Orthorhombic NbPd3Pt5 from first principles

This crystal was modelled from NbPd8 (I4/mmm) by replacing 62.5% of the Pd by Au in an ordered pattern, then replacing Au by Pt.

How was it computed?
Structure relaxed by r2SCAN in the program VASP. Relaxed separately: PBEsol (VASP) and the machine-learned potential MACE-MPA-0.

Computing times, on virtual CPUs of a shared Intel Xeon server
Method | k-points | One run
r2SCAN (VASP) | 9×9×9 | not given
r2SCAN (GPAW) | 9×9×9 | 14 min on 8 CPUs
PBEsol (VASP) | 9×9×9 | not given
MS0 (VASP) | 9×9×9 | not given
MACE-MPA-0 | n/a | under 1 s on 1 CPU
PBEsol+DMFT (w2dynamics) | 10×10×10 | not given
One run is the wall time to compute the 9-atom cell from scratch, at fixed geometry with those k-points, plus any analysis of its bands, orbitals and charges, which differs between methods. DMFT's k-points and times are for primitive cells, which can have fewer atoms, and one run covers its bands and all the iterations of its loop.

The density of states is a broadened average over interpolated bands, and can be 20% or more from the value at the Fermi level itself. A review of the runs doubts the density of states, as the average over energy may be far from the value at the Fermi level itself, and can even change the other way.

Where are the atoms?
data_NbPd3Pt5
_symmetry_space_group_name_H-M 'Imm2'
_symmetry_Int_Tables_number 44
_cell_length_a 3.931
_cell_length_b 8.381
_cell_length_c 8.357
_cell_angle_alpha 90
_cell_angle_beta 90
_cell_angle_gamma 90
loop_
_atom_site_label
_atom_site_fract_x
_atom_site_fract_y
_atom_site_fract_z
Nb1 0 0 0.9985
Pt1 0 0.3376 0.3379
Pd1 0 0.3365 0.6644
Pt2 0 0.3293 0.0001
Pt3 0 0 0.3288
Pd2 0 0 0.6678

What is known of its stability?
At 0 K, MACE-MPA-0 finds no imaginary vibration in a supercell of 72 atoms.

What does the calculation predict?
Method | Formation energy (eV/atom) | Volume per atom (Å³) | Bulk modulus (GPa) | Density of states at E_F (states/eV per atom)
r2SCAN | −0.399 | 15.30 | n/a | 0.81
PBEsol | −0.385 | 14.94 | n/a | 0.84
MACE-MPA-0 | −0.365 | 15.67 | 231 | n/a

It has no band gap in r2SCAN, and the states at the Fermi level are mainly Pt d and Pd d. Dynamical mean-field theory (PBEsol+DMFT in w2dynamics; U = 3 eV and J = 0.48 eV on Nb d; U = 5.1 eV and J = 0.7 eV on Pd d) describes the paramagnet at 600 K. Such results depend on U and J. The paramagnet is a Fermi liquid. It has a mass enhancement of 1.0 and no large unscreened d moment.